Orthorhombic Fe2PdNi from first principles

The starting structure is that of IrCo (P-6m2), with Co replaced by equal parts of Fe and Ni and Ir replaced by equal parts of Fe and Pd in one ordered arrangement.

Method
Quantum ESPRESSO relaxed the cell in PBEsol, with GBRV 1.5 ultrasoft PBEsol pseudopotentials, cutoffs of 45 Ry for the orbitals and 360 Ry for the density, and Gaussian smearing of 0.1 eV. A copy was also relaxed with the machine-learned potential PET-OMat-S.

Computing times, on virtual CPUs of a shared AMD EPYC server
Method | k-points | One run
PBEsol (Quantum ESPRESSO) | 14×9×8 | 2.8 min on 8 CPUs
PET-OMat-S | n/a | under 1 s on 1 CPU
One run is the wall time to compute the 4-atom cell from scratch, at fixed geometry with those k-points, plus any analysis of its bands, orbitals and charges, which differs between methods.

The density of states is a broadened average over interpolated bands, and can be 20% or more from the value at the Fermi level itself. Bulk Fe2PdNi was computed with parallel spins. At its relaxed geometry under PBEsol, the lower of two antiparallel starts ends about 40 meV per magnetic atom higher, and no other order was tried.

Structure
The crystal is orthorhombic (Pmm2). Its primitive cell in JSON:
{"lattice_angstrom": [[2.5826, 0.0, 0.0], [0.0, 4.1722, 0.0], [0.0, 0.0, 4.4893]], "species": ["Fe", "Fe", "Ni", "Pd"], "fractional": [[0.5, 0.0, 0.5066], [0.5, 0.5, 0.8409], [0.0, 0.0, 0.983], [0.0, 0.5, 0.3361]]}

Properties
Property | Method and value
Formation energy (eV/atom) | PBEsol gives 0.019, PET-OMat-S gives −0.002
Spin moment per atom (μB) | PBEsol gives 1.60
Volume per atom (Å³) | PBEsol gives 12.09, PET-OMat-S gives 12.58
Bulk modulus (GPa) | PET-OMat-S gives 151
Density of states at E_F (states/eV per atom) | PBEsol gives 0.90

It has no band gap in PBEsol, and the states at the Fermi level are mainly Fe d. r2SCAN in the program GPAW has no result, as it didn't converge within the allowed steps.

Stability
At 0 K, PET-OMat-S finds no imaginary vibration in a supercell of 64 atoms.